LiCaCu4 (Cmmm)

The starting structure is that of CaCu5 (P6/mmm), with 1/5 of the Cu replaced by Li in one ordered arrangement.

The geometry is from PBE (GPAW, 550 eV cutoff) under symmetry constraints. Values from the machine-learned potential MACE-MPA-0 follow a separate relaxation.

Computing times, on virtual CPUs of a shared server
Method | k-points | One run
PBE (GPAW) | 8×8×9 | 2.6 min on 2 CPUs
MACE-MPA-0 | n/a | under 1 s on 1 CPU
One run is the wall time to compute the 6-atom cell from scratch, at fixed geometry with those k-points, plus any analysis of its bands, orbitals and charges, which differs between methods.

The density of states is a broadened average over interpolated bands, and can be 20% or more from the value at the Fermi level itself. The k-mesh alone can make changes of about 3% in the density of states, so its trend here is hardly resolved.

data_LiCaCu4
_symmetry_space_group_name_H-M 'Cmmm'
_symmetry_Int_Tables_number 65
_cell_length_a 5.035
_cell_length_b 9.25
_cell_length_c 4.174
_cell_angle_alpha 90
_cell_angle_beta 90
_cell_angle_gamma 90
loop_
_atom_site_label
_atom_site_fract_x
_atom_site_fract_y
_atom_site_fract_z
Li1 0 0.5 0.5
Ca1 0 0 0
Cu1 0 0.3156 0
Cu2 0.25 0.25 0.5

Property | Method and value
Formation energy (eV/atom) | PBE gives −0.120, MACE-MPA-0 gives −0.121
Volume per atom (Å³) | PBE gives 16.20, MACE-MPA-0 gives 16.12
Bulk modulus (GPa) | MACE-MPA-0 gives 55
Density of states at E_F (states/eV per atom) | PBE gives 0.40
Highest phonon at Γ (cm⁻¹) | MACE-MPA-0 gives 364

It has no band gap in PBE, and the states at the Fermi level are mainly Cu d and Cu p.

At 0 K, local-orbital AM05 in the program SIESTA finds no imaginary vibration at the zone centre.